Relaxed structures: CdRhCl6

In CdRhCl6, every Rh atom was replaced by Ti or Sn. Each began in the structure of CdRhCl6, and the atoms and the lattice relaxed within its symmetry.

CdRhCl6 (R-3), relaxed in MS0 (VASP):
{"group": "R-3", "cell": {"a": 6.176, "c": 16.67}, "sites": [["Cd", "3a", 0, 0, 0], ["Cl", "18f", 0.0121, 0.6458, 0.0878], ["Rh", "3b", 0, 0, 0.5]]}

CdTiCl6 (R-3), relaxed in PBEsol (VASP):
{"group": "R-3", "cell": {"a": 6.148, "c": 16.799}, "sites": [["Cd", "3a", 0, 0, 0], ["Cl", "18f", 0.0116, 0.6935, 0.4209], ["Ti", "3b", 0, 0, 0.5]]}

CdSnCl6 (R-3), relaxed in PBEsol (VASP):
{"group": "R-3", "cell": {"a": 6.276, "c": 17.219}, "sites": [["Cd", "3a", 0, 0, 0], ["Cl", "18f", 0.0056, 0.6554, 0.0855], ["Sn", "3b", 0, 0, 0.5]]}

CdSnCl6 (R-3), relaxed in MS0 (VASP):
{"group": "R-3", "cell": {"a": 6.363, "c": 17.412}, "sites": [["Cd", "3a", 0, 0, 0], ["Cl", "18f", 0.0064, 0.686, 0.4195], ["Sn", "3b", 0, 0, 0.5]]}

CdSnCl6 (R-3), held on the lattice of CdRhCl6, relaxed in r2SCAN (VASP):
{"group": "R-3", "cell": {"a": 6.123, "c": 16.612}, "sites": [["Cd", "3a", 0, 0, 0], ["Cl", "18f", 0.008, 0.6485, 0.9149], ["Sn", "3b", 0, 0, 0.5]]}

CdSnCl6 (R-3), held on the lattice of CdRhCl6, relaxed in PBEsol (VASP):
{"group": "R-3", "cell": {"a": 6.05, "c": 16.393}, "sites": [["Cd", "3a", 0, 0, 0], ["Cl", "18f", 0.0149, 0.3646, 0.9152], ["Sn", "3b", 0, 0, 0.5]]}
